Relaxed structures: GaTe

In GaTe, one Te atom in 16 was replaced by Sc or Rh. All runs used one cell of 32 atoms, in which the atoms and the lattice relaxed.

Sc substituting for Te in GaTe (P63/mmc), 1 in 16, relaxed in r2SCAN+D3(BJ):
{"group": "P3m1", "cell": {"a": 8.078, "c": 16.458}, "sites": [["Ga", "1a", 0, 0, 0.176], ["Ga", "1a", 0, 0, 0.3221], ["Ga", "1c", "2/3", "1/3", 0.6717], ["Ga", "1c", "2/3", "1/3", 0.8184], ["Ga", "3d", 0.001, 0.5005, 0.1848], ["Ga", "3d", 0.136, 0.2719, 0.6691], ["Ga", "3d", 0.1607, 0.3213, 0.8167], ["Ga", "3d", 0.5052, 0.0103, 0.333], ["Sc", "1a", 0, 0, 0.5419], ["Te", "1a", 0, 0, 0.9051], ["Te", "1c", "2/3", "1/3", 0.1083], ["Te", "1c", "2/3", "1/3", 0.4153], ["Te", "3d", 0.0028, 0.5014, 0.8921], ["Te", "3d", 0.007, 0.5035, 0.604], ["Te", "3d", 0.1628, 0.3256, 0.4084], ["Te", "3d", 0.1692, 0.3385, 0.1057]]}

Sc substituting for Te in GaTe (P63/mmc), 1 in 16, relaxed in rVV10:
{"group": "P3m1", "cell": {"a": 8.276, "c": 16.491}, "sites": [["Ga", "1a", 0, 0, 0.1723], ["Ga", "1a", 0, 0, 0.3217], ["Ga", "1c", "2/3", "1/3", 0.6719], ["Ga", "1c", "2/3", "1/3", 0.8219], ["Ga", "3d", 0.0013, 0.5006, 0.1817], ["Ga", "3d", 0.1358, 0.2716, 0.6682], ["Ga", "3d", 0.1614, 0.3228, 0.8192], ["Ga", "3d", 0.5059, 0.0117, 0.3334], ["Sc", "1a", 0, 0, 0.5395], ["Te", "1a", 0, 0, 0.9087], ["Te", "1c", "2/3", "1/3", 0.1039], ["Te", "1c", "2/3", "1/3", 0.4181], ["Te", "3d", 0.0025, 0.5013, 0.8967], ["Te", "3d", 0.0065, 0.5033, 0.603], ["Te", "3d", 0.1625, 0.3251, 0.4108], ["Te", "3d", 0.1693, 0.3385, 0.101]]}

Rh substituting for Te in GaTe (P63/mmc), 1 in 16, relaxed in r2SCAN+D3(BJ):
{"group": "P3m1", "cell": {"a": 8.105, "c": 16.303}, "sites": [["Ga", "1a", 0, 0, 0.1791], ["Ga", "1a", 0, 0, 0.3273], ["Ga", "1c", "2/3", "1/3", 0.6698], ["Ga", "1c", "2/3", "1/3", 0.8184], ["Ga", "3d", 0.0016, 0.5008, 0.1831], ["Ga", "3d", 0.1383, 0.2766, 0.6645], ["Ga", "3d", 0.1625, 0.3249, 0.8147], ["Ga", "3d", 0.5001, 0.0002, 0.3322], ["Rh", "1a", 0, 0, 0.58], ["Te", "1a", 0, 0, 0.9], ["Te", "1c", "2/3", "1/3", 0.1067], ["Te", "1c", "2/3", "1/3", 0.4082], ["Te", "3d", 0.0038, 0.5019, 0.8908], ["Te", "3d", 0.0046, 0.5023, 0.6049], ["Te", "3d", 0.1638, 0.3277, 0.4091], ["Te", "3d", 0.1676, 0.3352, 0.1042]]}

Rh substituting for Te in GaTe (P63/mmc), 1 in 16, relaxed in rVV10:
{"group": "P3m1", "cell": {"a": 8.293, "c": 16.327}, "sites": [["Ga", "1a", 0, 0, 0.1765], ["Ga", "1a", 0, 0, 0.3278], ["Ga", "1c", "2/3", "1/3", 0.6695], ["Ga", "1c", "2/3", "1/3", 0.8211], ["Ga", "3d", 0.0005, 0.5002, 0.3338], ["Ga", "3d", 0.0021, 0.501, 0.1814], ["Ga", "3d", 0.1382, 0.2763, 0.6625], ["Ga", "3d", 0.1625, 0.325, 0.816], ["Rh", "1a", 0, 0, 0.5762], ["Te", "1a", 0, 0, 0.9035], ["Te", "1c", "2/3", "1/3", 0.1036], ["Te", "1c", "2/3", "1/3", 0.4105], ["Te", "3d", 0.004, 0.502, 0.6025], ["Te", "3d", 0.0044, 0.5022, 0.8944], ["Te", "3d", 0.163, 0.326, 0.4126], ["Te", "3d", 0.1677, 0.3355, 0.1006]]}
